Crystal record: Co3Cu2AgSn2 (Pmm2)

This crystal was derived from Co3Cu3Sn2 (Pmm2; itself made from Ni3Fe by substitution) by replacing 33.3% of the Cu by Ag in an ordered pattern.

The geometry is from PBEsol (VASP, 500 eV cutoff) under symmetry constraints. Single-point runs followed with rSCAN (VASP). Values from the machine-learned potential PET-OMat-S follow a separate relaxation.

Computing times, on virtual CPUs of a shared server
Method | k-points | One run
PBEsol (VASP) | 9×7×8 | 3.4 min on 8 CPUs
rSCAN (VASP) | 9×7×8 | 36 min on 12 CPUs
PET-OMat-S | n/a | under 1 s on 1 CPU
One run is the wall time to compute the 8-atom cell from scratch, at fixed geometry with those k-points, plus any analysis of its bands, orbitals and charges, which differs between methods.

The density of states is a broadened average over interpolated bands, and can be 20% or more from the value at the Fermi level itself. The spins were started parallel, and another order may lie lower.

The crystal is orthorhombic (Pmm2). Its primitive cell in POSCAR format:
Co3Cu2AgSn2
1.0
4.318 0 0
0 0 -5.5997
0 4.5434 0
Co Ag Cu Sn
3 1 2 2
Direct
0 0 0.802
0 0.772 0.3354
0 0.228 0.3354
0.5 0.5 0.2051
0.5 0.2335 0.6722
0.5 0.7665 0.6722
0.5 0 0.1679
0 0.5 0.8098

At 0 K, PET-OMat-S finds no imaginary vibration in a supercell of 64 atoms. In PBEsol it is unstable against its elements.

Property | PBEsol | PET-OMat-S | rSCAN
Formation energy (eV/atom) | 0.101 | 0.135 | n/a
Spin moment per atom (μB) | 0.38 | n/a | 0.57
Volume per atom (Å³) | 13.73 | 14.39 | n/a
Bulk modulus (GPa) | n/a | 116 | n/a
Density of states within 0.4 eV of E_F (states/eV per atom) | 0.93 | n/a | 0.52

It has no band gap in PBEsol, and the states at the Fermi level are mainly Co d.